Relaxed structures: Li2SrHfGe2

In Li2SrHfGe2, one Ge atom in 12 (next to 6 Li) was replaced by As or Bi. All runs used one cell of 36 atoms, in which the atoms and the lattice relaxed.

Li2SrHfGe2 (P-62m), relaxed in PBEsol (CP2K):
{"group": "P-62m", "cell": {"a": 6.84, "c": 8.859}, "sites": [["Ge", "1a", 0, 0, 0], ["Ge", "1b", 0, 0, 0.5], ["Ge", "4h", "1/3", "2/3", 0.2836], ["Hf", "3g", 0, 0.5498, 0.5], ["Li", "6i", 0, 0.2304, 0.2622], ["Sr", "3f", 0, 0.5586, 0]]}

As substituting for Ge (next to 6 Li) in Li2SrHfGe2 (P-62m), 1 in 12, relaxed in PBE (Quantum ESPRESSO):
{"group": "P-62m", "cell": {"a": 6.932, "c": 17.71}, "sites": [["As", "1a", 0, 0, 0], ["Ge", "1b", 0, 0, 0.5], ["Ge", "2e", 0, 0, 0.2484], ["Ge", "4h", "1/3", "2/3", 0.1066], ["Ge", "4h", "1/3", "2/3", 0.3919], ["Hf", "3f", 0, 0.5788, 0], ["Hf", "3g", 0, 0.5657, 0.5], ["Li", "6i", 0, 0.2318, 0.3815], ["Li", "6i", 0, 0.2338, 0.1177], ["Sr", "6i", 0, 0.5631, 0.2498]]}

As substituting for Ge (next to 6 Li) in Li2SrHfGe2 (P-62m), 1 in 12, relaxed in PBEsol (CP2K):
{"group": "P-62m", "cell": {"a": 6.858, "c": 17.64}, "sites": [["As", "1a", 0, 0, 0], ["Ge", "1b", 0, 0, 0.5], ["Ge", "2e", 0, 0, 0.2481], ["Ge", "4h", "1/3", "2/3", 0.1063], ["Ge", "4h", "1/3", "2/3", 0.3915], ["Hf", "3f", 0, 0.5788, 0], ["Hf", "3g", 0, 0.5543, 0.5], ["Li", "6i", 0, 0.2307, 0.3809], ["Li", "6i", 0, 0.2336, 0.1173], ["Sr", "6i", 0, 0.5607, 0.2493]]}

Bi substituting for Ge (next to 6 Li) in Li2SrHfGe2 (P-62m), 1 in 12, relaxed in PBE (Quantum ESPRESSO):
{"group": "P-62m", "cell": {"a": 6.929, "c": 17.943}, "sites": [["Bi", "1a", 0, 0, 0], ["Ge", "1b", 0, 0, 0.5], ["Ge", "2e", 0, 0, 0.2521], ["Ge", "4h", "1/3", "2/3", 0.1097], ["Ge", "4h", "1/3", "2/3", 0.3933], ["Hf", "3f", 0, 0.5302, 0], ["Hf", "3g", 0, 0.5659, 0.5], ["Li", "6i", 0, 0.2317, 0.3836], ["Li", "6i", 0, 0.2347, 0.1271], ["Sr", "6i", 0, 0.5622, 0.2538]]}

Bi substituting for Ge (next to 6 Li) in Li2SrHfGe2 (P-62m), 1 in 12, relaxed in PBEsol (CP2K):
{"group": "P-62m", "cell": {"a": 6.845, "c": 17.922}, "sites": [["Bi", "1a", 0, 0, 0], ["Ge", "1b", 0, 0, 0.5], ["Ge", "2e", 0, 0, 0.2522], ["Ge", "4h", "1/3", "2/3", 0.1096], ["Ge", "4h", "1/3", "2/3", 0.393], ["Hf", "3f", 0, 0.5273, 0], ["Hf", "3g", 0, 0.5566, 0.5], ["Li", "6i", 0, 0.2307, 0.383], ["Li", "6i", 0, 0.2347, 0.1275], ["Sr", "6i", 0, 0.5599, 0.2536]]}
